Relaxed structures: NbPtSi

Films of NbPtSi with (001) faces were cut to different thicknesses. Each has the bulk's composition, and bare surfaces. The in-plane lattice was held at the bulk's, and all atoms relaxed.

The (001) surface of NbPtSi (Pnma), 3.7 Å film, relaxed in r2SCAN:
6
Lattice="6.4643 0 0 0 3.8188 0 0 0 15.4417" pbc="T T F"
Si 5.126 0.955 6.577
Nb 3.02 2.864 6.821
Pt 0.945 0.955 7.538
Pt 5.519 2.864 7.903
Nb 3.444 0.955 8.621
Si 1.338 2.864 8.865

The (001) surface of NbPtSi (Pnma), 3.7 Å film, relaxed in PBEsol:
6
Lattice="6.4041 0 0 0 3.8163 0 0 0 15.4417" pbc="T T F"
Si 5.062 0.954 6.568
Nb 2.989 2.862 6.821
Pt 0.94 0.954 7.535
Pt 5.464 2.862 7.907
Nb 3.416 0.954 8.621
Si 1.342 2.862 8.873

The (001) surface of NbPtSi (Pnma), 7.4 Å film, relaxed in r2SCAN:
12
Lattice="6.4643 0 0 0 3.8188 0 0 0 19.1185" pbc="T T F"
Si 5.067 0.955 6.63
Nb 3.081 2.864 6.692
Pt 0.942 0.955 7.273
Pt 5.468 2.864 8.205
Si 1.427 2.864 8.667
Nb 3.407 0.955 8.867
Nb 0.175 0.955 10.252
Si 4.659 2.864 10.451
Pt 2.236 2.864 10.913
Pt 4.174 0.955 11.846
Nb 6.313 2.864 12.427
Si 1.835 0.955 12.489

The (001) surface of NbPtSi (Pnma), 7.4 Å film, relaxed in PBEsol:
12
Lattice="6.4041 0 0 0 3.8163 0 0 0 19.1185" pbc="T T F"
Si 5.003 0.954 6.638
Nb 3.04 2.862 6.708
Pt 0.948 0.954 7.277
Pt 5.419 2.862 8.19
Si 1.422 2.862 8.684
Nb 3.381 0.954 8.893
Nb 0.179 0.954 10.226
Si 4.624 2.862 10.435
Pt 2.217 2.862 10.928
Pt 4.15 0.954 11.842
Nb 6.242 2.862 12.41
Si 1.801 0.954 12.481

The (001) surface of NbPtSi (Pnma), 11.0 Å film, relaxed in r2SCAN:
18
Lattice="6.4643 0 0 0 3.8188 0 0 0 22.7953" pbc="T T F"
Si 5.073 0.955 6.594
Nb 3.095 2.864 6.679
Pt 0.944 0.955 7.258
Pt 5.474 2.864 8.193
Si 1.445 2.864 8.64
Nb 3.439 0.955 8.843
Nb 0.162 0.955 10.165
Si 4.727 2.864 10.453
Pt 2.275 2.864 10.918
Pt 4.189 0.955 11.877
Si 1.737 0.955 12.343
Nb 6.302 2.864 12.631
Nb 3.025 2.864 13.952
Si 5.019 0.955 14.155
Pt 0.99 0.955 14.602
Pt 5.52 2.864 15.537
Nb 3.369 0.955 16.116
Si 1.391 2.864 16.202

The (001) surface of NbPtSi (Pnma), 11.0 Å film, relaxed in PBEsol:
18
Lattice="6.4041 0 0 0 3.8163 0 0 0 22.7953" pbc="T T F"
Si 5.008 0.954 6.611
Nb 3.055 2.862 6.699
Pt 0.944 0.954 7.271
Pt 5.42 2.862 8.192
Si 1.439 2.862 8.66
Nb 3.409 0.954 8.875
Nb 0.165 0.954 10.154
Si 4.696 2.862 10.455
Pt 2.252 2.862 10.929
Pt 4.152 0.954 11.866
Si 1.708 0.954 12.34
Nb 6.239 2.862 12.642
Nb 2.995 2.862 13.92
Si 4.965 0.954 14.135
Pt 0.984 0.954 14.604
Pt 5.46 2.862 15.525
Nb 3.349 0.954 16.096
Si 1.396 2.862 16.184

The (001) surface of NbPtSi (Pnma), 14.7 Å film, relaxed in r2SCAN:
24
Lattice="6.4643 0 0 0 3.8188 0 0 0 26.4722" pbc="T T F"
Si 5.064 0.955 6.582
Nb 3.082 2.864 6.675
Pt 0.938 0.955 7.248
Pt 5.464 2.864 8.183
Si 1.435 2.864 8.629
Nb 3.433 0.955 8.839
Nb 0.165 0.955 10.15
Si 4.731 2.864 10.441
Pt 2.266 2.864 10.919
Pt 4.195 0.955 11.867
Si 1.728 0.955 12.324
Nb 6.285 2.864 12.617
Nb 3.053 2.864 13.856
Si 4.96 0.955 14.148
Pt 0.963 0.955 14.605
Pt 5.498 2.864 15.553
Si 1.499 2.864 16.031
Nb 3.397 0.955 16.322
Nb 0.201 0.955 17.633
Si 4.667 2.864 17.843
Pt 2.232 2.864 18.289
Pt 4.17 0.955 19.224
Nb 6.314 2.864 19.797
Si 1.832 0.955 19.89

The (001) surface of NbPtSi (Pnma), 14.7 Å film, relaxed in PBEsol:
24
Lattice="6.4041 0 0 0 3.8163 0 0 0 26.4722" pbc="T T F"
Si 5.002 0.954 6.609
Nb 3.045 2.862 6.703
Pt 0.941 0.954 7.265
Pt 5.412 2.862 8.192
Si 1.431 2.862 8.656
Nb 3.405 0.954 8.88
Nb 0.167 0.954 10.147
Si 4.7 2.862 10.453
Pt 2.244 2.862 10.938
Pt 4.157 0.954 11.867
Si 1.697 0.954 12.326
Nb 6.223 2.862 12.634
Nb 3.021 2.862 13.838
Si 4.899 0.954 14.146
Pt 0.955 0.954 14.606
Pt 5.446 2.862 15.534
Si 1.498 2.862 16.019
Nb 3.369 0.954 16.325
Nb 0.203 0.954 17.592
Si 4.633 2.862 17.816
Pt 2.21 2.862 18.28
Pt 4.143 0.954 19.207
Nb 6.247 2.862 19.769
Si 1.8 0.954 19.863
